Relaxed structures: BaAlGeH

A uniaxial stress strained BaAlGeH along [0001]. Positive strain is tensile. The atoms and the rest of the lattice relaxed, so that the only stress is the imposed one.

BaAlGeH (P3m1), +0.5% uniaxial strain along [0001], relaxed in PBEsol (VASP):
{"group": "P3m1", "cell": {"a": 4.325, "c": 5.115}, "sites": [["Al", "1a", 0, 0, 0.6374], ["Ba", "1b", "1/3", "2/3", 0.0983], ["Ge", "1c", "2/3", "1/3", 0.5522], ["H", "1a", 0, 0, 0.9782]]}

BaAlGeH (P3m1), +0.5% uniaxial strain along [0001], relaxed in LDA (Quantum ESPRESSO):
{"group": "P3m1", "cell": {"a": 4.288, "c": 5.066}, "sites": [["Al", "1a", 0, 0, 0.6364], ["Ba", "1b", "1/3", "2/3", 0.0984], ["Ge", "1c", "2/3", "1/3", 0.5526], ["H", "1a", 0, 0, 0.9787]]}

BaAlGeH (P3m1), +1% uniaxial strain along [0001], relaxed in PBEsol (VASP):
{"group": "P3m1", "cell": {"a": 4.321, "c": 5.14}, "sites": [["Al", "1a", 0, 0, 0.6379], ["Ba", "1b", "1/3", "2/3", 0.0986], ["Ge", "1c", "2/3", "1/3", 0.5521], ["H", "1a", 0, 0, 0.9773]]}

BaAlGeH (P3m1), +1% uniaxial strain along [0001], relaxed in LDA (Quantum ESPRESSO):
{"group": "P3m1", "cell": {"a": 4.284, "c": 5.091}, "sites": [["Al", "1a", 0, 0, 0.637], ["Ba", "1b", "1/3", "2/3", 0.0987], ["Ge", "1c", "2/3", "1/3", 0.5525], ["H", "1a", 0, 0, 0.9777]]}

BaAlGeH (P3m1), +1.5% uniaxial strain along [0001], relaxed in PBEsol (VASP):
{"group": "P3m1", "cell": {"a": 4.318, "c": 5.166}, "sites": [["Al", "1a", 0, 0, 0.6385], ["Ba", "1b", "1/3", "2/3", 0.0989], ["Ge", "1c", "2/3", "1/3", 0.5521], ["H", "1a", 0, 0, 0.9764]]}

BaAlGeH (P3m1), +1.5% uniaxial strain along [0001], relaxed in LDA (Quantum ESPRESSO):
{"group": "P3m1", "cell": {"a": 4.282, "c": 5.116}, "sites": [["Al", "1a", 0, 0, 0.6374], ["Ba", "1b", "1/3", "2/3", 0.099], ["Ge", "1c", "2/3", "1/3", 0.5529], ["H", "1a", 0, 0, 0.9767]]}

BaAlGeH (P3m1), +1.5% uniaxial strain along [0001], other dimensions held, relaxed in PBEsol (VASP):
{"group": "P3m1", "cell": {"a": 4.328, "c": 5.166}, "sites": [["Al", "1a", 0, 0, 0.6385], ["Ba", "1b", "1/3", "2/3", 0.099], ["Ge", "1c", "2/3", "1/3", 0.5521], ["H", "1a", 0, 0, 0.9765]]}

BaAlGeH (P3m1), +1.5% uniaxial strain along [0001], other dimensions held, relaxed in LDA (Quantum ESPRESSO):
{"group": "P3m1", "cell": {"a": 4.291, "c": 5.116}, "sites": [["Al", "1a", 0, 0, 0.6374], ["Ba", "1b", "1/3", "2/3", 0.099], ["Ge", "1c", "2/3", "1/3", 0.5528], ["H", "1a", 0, 0, 0.9767]]}
